Relaxed structures: La2Pt2O7

In La2Pt2O7, every Pt atom was replaced by Sn or Hf. Each began in the structure of La2Pt2O7, and the atoms and the lattice relaxed within its symmetry.

La2Sn2O7 (Fd-3m), held on the lattice of La2Pt2O7, relaxed in PBEsol (VASP):
{"group": "Fd-3m", "origin": 2, "cell": {"a": 10.482}, "sites": [["La", "16d", 0, 0, 0.5], ["O", "8b", 0.125, 0.125, 0.625], ["O", "48f", 0.083, 0.375, 0.375], ["Sn", "16c", 0, 0, 0]]}
